Computed properties of ScSb3S3Te3 (Pm)

This crystal was built from BiSb3S3Te3 (Pm; itself made from Sb2Te3 by substitution) by replacing Bi by Sc.

How was it computed?
r2SCAN+D3(BJ): meta-GGA DFT (VASP), gave the structure
G0W0@r2SCAN: many-body GW (VASP), at the r2SCAN+D3(BJ) geometry

Computing times, on virtual CPUs of a shared Intel Xeon server
Method | k-points | One run
r2SCAN+D3(BJ) (VASP) | 4×6×3 | 5.9 min on 1 CPU
rMS-RPBEl (VASP) | 4×6×3 | 6.7 min on 1 CPU
r2SCAN0 (VASP) | 2×3×2 | 5 min on 4 CPUs
HSE06+D3(BJ) (VASP) | 3×4×2 | 6.2 min on 12 CPUs
G0W0@r2SCAN (VASP) | 2×4×2 | 20 min on 16 CPUs
One run is the wall time to compute the 10-atom cell from scratch, at fixed geometry with those k-points, plus any analysis of its bands, orbitals and charges, which differs between methods. Semilocal runs correct the energies, forces and stresses of HSE06+D3(BJ) (VASP) for a coarse k-mesh, and a single run's time leaves them out.

The G0W0@r2SCAN gap is rough, as its basis and k-mesh aren't fully converged. Spin-orbit coupling is left out of the properties listed below, though the crystal holds Sb and Te. The formation energy's elemental references include the S8 molecule.

Where are the atoms?
The crystal is monoclinic (Pm). Its primitive cell in JSON:
{"lattice_angstrom": [[7.0577, 0.0, -0.0728], [0.0, 4.0411, 0.0], [-2.4497, 0.0, 10.1652]], "species": ["S", "S", "S", "Sb", "Sb", "Sb", "Te", "Te", "Te", "Sc"], "fractional": [[0.2143, 0.0, 0.6888], [0.2825, 0.5, 0.3085], [0.4648, 0.5, 0.9895], [0.5718, 0.0, 0.805], [0.3879, 0.0, 0.163], [0.9196, 0.5, 0.2109], [0.8148, 0.0, 0.3775], [0.0009, 0.0, 0.9868], [0.7091, 0.5, 0.6499], [0.1342, 0.5, 0.82]]}

What does the calculation predict?
Property | Method and value
Band gap (eV) | r2SCAN+D3(BJ) gives 0.50, G0W0@r2SCAN gives 0.72
Formation energy (eV/atom) | r2SCAN+D3(BJ) gives −0.606
Volume per atom (Å³) | r2SCAN+D3(BJ) gives 28.92
Harmonic-mean hole mass (m_e) | r2SCAN+D3(BJ) gives 0.19

In r2SCAN+D3(BJ) the gap is indirect. r2SCAN0 typically makes a semiconductor's gap 0.7 eV too wide. The hybrid r2SCAN0 in the program VASP disagrees on the band gap, giving 1.34 eV.